Crystal record: Ag8VO6 (P63cm)

The starting structure is that of Li8CrO6 (P63cm), with Cr replaced by V, and Li replaced by Ag.

Method
VASP relaxed the atoms and the lattice in PBE+U, with PBE PAW potentials (O, V_pv, Ag), a 520 eV cutoff, Gaussian smearing of 0.05 eV, U = 3.25 eV on V d and 5×5×1 k-points along the computed cell's own vectors. r2SCAN was run once at that geometry, with no U, from the same starting spins. The spins are collinear and spin–orbit coupling is left out, so no moment has an orbital part. An atom's moment is the part within a sphere round it, so the atoms' moments needn't add up to the cell's.

Computing times, on virtual CPUs of a shared Intel Xeon server
Method | k-points | Work | Runs | Total CPU time
PBE+U (VASP) | 5×5×1 | 1 cell of 30 atoms, relaxed | 4 | 2.9 h
r2SCAN (VASP) | 5×5×1 | 1 cell of 30 atoms, fixed geometry | 1 | 68 min
A total includes any relaxation, mostly from another method's geometry, and further runs for band edges, spin states, other properties or references, whose cells and meshes can differ.

The atoms moved far, or the cell changed much in shape, as it relaxed. So its bonds may not be those of the starting structure. In a metal, r2SCAN tends to overstate moments. The PBE+U formation energy is against the pure elements, each relaxed by the same method but with no U on V. It includes the fitted corrections of Wang et al. (2021) that the Materials Project uses: −0.687 eV for each O and −1.700 eV for each V. In a test on known compounds, such values lay typically 0.05 eV per atom from measured enthalpies, and over 0.18 in one case of ten. It doesn't show whether the crystal is stable against other compounds.

Results
Property | Method and value
Net spin moment of the 30-atom cell | PBE+U gives 0.00 μB, r2SCAN gives 0.00 μB
Formation energy | PBE+U gives −0.693 eV/atom
Volume | PBE+U gives 15.71 Å³ per atom

In PBE+U the state given has no atom with a moment of 0.1 μB or more, and no gap or one of under 0.1 eV. Its spins started with sizes of 3 μB on V. The crystal was first relaxed from a start with parallel spins, and one other pattern of signs was then tried at that geometry. That ended with much the same moments as the first. An order that wasn't tried may lie lower. The relaxation kept the symmetry of the atoms and their starting spins. Any distortions of under 0.02 Å were then averaged out.

Structure
The crystal is hexagonal (P63cm). Its 30-atom cell in JSON:
{"lattice_angstrom": [[5.6005, 0.0, 0.0], [-2.8002, 4.8502, 0.0], [0.0, 0.0, 17.3509]], "species": ["O", "O", "O", "O", "O", "O", "O", "O", "O", "O", "O", "O", "V", "V", "Ag", "Ag", "Ag", "Ag", "Ag", "Ag", "Ag", "Ag", "Ag", "Ag", "Ag", "Ag", "Ag", "Ag", "Ag", "Ag"], "fractional": [[0.7051, 0.7051, 0.4194], [0.2949, 0.2949, 0.9194], [0.6667, 0.3333, 0.7152], [0.0, 0.0, 0.5565], [0.0, 0.0, 0.0565], [0.6667, 0.3333, 0.2152], [0.2949, 0.0, 0.4194], [0.0, 0.7051, 0.9194], [0.7051, 0.0, 0.9194], [0.3333, 0.6667, 0.2152], [0.3333, 0.6667, 0.7152], [0.0, 0.2949, 0.4194], [0.0, 0.0, 0.4543], [0.0, 0.0, 0.9543], [0.6895, 0.6895, 0.2898], [0.6322, 0.6322, 0.6272], [0.3678, 0.3678, 0.1272], [0.3105, 0.3105, 0.7898], [0.6667, 0.3333, 0.9975], [0.6667, 0.3333, 0.4975], [0.3105, 0.0, 0.2898], [0.3678, 0.0, 0.6272], [0.6322, 0.0, 0.1272], [0.0, 0.6895, 0.7898], [0.6895, 0.0, 0.7898], [0.0, 0.6322, 0.1272], [0.3333, 0.6667, 0.4975], [0.3333, 0.6667, 0.9975], [0.0, 0.3678, 0.6272], [0.0, 0.3105, 0.2898]]}

Spin moments in μB, in the same order of atoms:
PBE+U: 0.00 0.00 0.00 0.00 0.00 0.00 0.00 0.00 0.00 0.00 0.00 0.00 0.00 0.00 0.00 0.00 0.00 0.00 0.00 0.00 0.00 0.00 0.00 0.00 0.00 0.00 0.00 0.00 0.00 0.00
r2SCAN: 0.00 0.00 0.00 0.00 0.00 0.00 0.00 0.00 0.00 0.00 0.00 0.00 0.00 0.00 0.00 0.00 0.00 0.00 0.00 0.00 0.00 0.00 0.00 0.00 0.00 0.00 0.00 0.00 0.00 0.00